Relaxed structures: GaAlO3

A uniaxial stress strained GaAlO3 along [0001]. Positive strain is tensile. The atoms and the rest of the lattice relaxed, so that the only stress is the imposed one.

GaAlO3 (R3c), -3% uniaxial strain along [0001], relaxed in PBEsol (VASP):
{"group": "R3c", "cell": {"a": 4.922, "c": 12.808}, "sites": [["Al", "6a", 0, 0, 0.3515], ["Ga", "6a", 0, 0, 0.1391], ["O", "18b", 0.0395, 0.3538, 0.9198]]}

GaAlO3 (R3c), -1.5% uniaxial strain along [0001], relaxed in PBEsol (VASP):
{"group": "R3c", "cell": {"a": 4.906, "c": 13.006}, "sites": [["Al", "6a", 0, 0, 0.3509], ["Ga", "6a", 0, 0, 0.1402], ["O", "18b", 0.0392, 0.3536, 0.9196]]}

GaAlO3 (R3c), +1.5% uniaxial strain along [0001], relaxed in PBEsol (VASP):
{"group": "R3c", "cell": {"a": 4.875, "c": 13.402}, "sites": [["Al", "6a", 0, 0, 0.15], ["Ga", "6a", 0, 0, 0.358], ["O", "18b", 0.0186, 0.3134, 0.7474]]}

GaAlO3 (R3c), +3% uniaxial strain along [0001], relaxed in PBEsol (VASP):
{"group": "R3c", "cell": {"a": 4.862, "c": 13.6}, "sites": [["Al", "6a", 0, 0, 0.3496], ["Ga", "6a", 0, 0, 0.1428], ["O", "18b", 0.0381, 0.353, 0.9192]]}

GaAlO3 (R3c), +3% uniaxial strain along [0001], other dimensions held, relaxed in PBEsol (VASP):
{"group": "R3c", "cell": {"a": 4.89, "c": 13.6}, "sites": [["Al", "6a", 0, 0, 0.1501], ["Ga", "6a", 0, 0, 0.3574], ["O", "18b", 0.0181, 0.3133, 0.7475]]}
